Trigonal Rb2Sn2PSb from first principles

This crystal was built from Rb2Sn2PAs (P3m1) by replacing As by Sb.

Method
We optimised the atoms and lattice with plane-wave HSE06 in our DFT code, keeping the symmetry. For comparison we relaxed it with r2SCAN (our DFT code), the machine-learned potential MACE-MPA-0 and MS2 (VASP).

Computing times, on virtual CPUs of a shared AMD EPYC server
Method | k-points | One run
HSE06 (our DFT code) | 7×7×2 | 67 s on 2 CPUs
r2SCAN (our DFT code) | 7×7×2 | 33 s on 1 CPU
MS2 (VASP) | 7×7×2 | not given
HSE12 (VASP) | 4×4×1 | not given
MACE-MPA-0 | n/a | under 1 s on 1 CPU
One run is the wall time to compute the 6-atom cell from scratch, at fixed geometry with those k-points, plus any analysis of its bands, orbitals and charges, which differs between methods.

Spin-orbit coupling is left out of the properties listed below, though the crystal holds Sb. The formation energy's elemental references include orthorhombic P.

Structure
The crystal is trigonal (P3m1). Its primitive cell in POSCAR format:
Rb2Sn2PSb
1.0
2.1228 -3.6767 0
-2.1228 -3.6767 0
0 0 -13.5472
P Sb Rb Sn
1 1 2 2
Direct
0.6667 0.6667 0.8222
0 0 0.3218
0 0 0.9967
0.6667 0.6667 0.5204
0.3333 0.3333 0.7357
0.3333 0.3333 0.2141

Properties
Property | HSE06 | r2SCAN | MACE-MPA-0 | MS2
Band gap (eV) | 0.60 | 0.49 | n/a | 0.29
Formation energy (eV/atom) | −0.333 | −0.401 | −0.323 | −0.317
Volume per atom (Å³) | 35.24 | 35.33 | 34.75 | 34.99
Bulk modulus (GPa) | n/a | n/a | 26 | n/a
Harmonic-mean electron mass (m_e) | n/a | 0.345 | n/a | n/a
Harmonic-mean hole mass (m_e) | n/a | 0.42 | n/a | n/a

In HSE06 the gap is direct. Local-orbital LDA in the program CP2K disagrees on the harmonic-mean electron mass, giving 0.653 m_e. PBEsol in our DFT code disagrees on the harmonic-mean electron mass, giving 0.614 m_e.

Stability
At 0 K, HSE06 finds no imaginary vibration at the zone centre.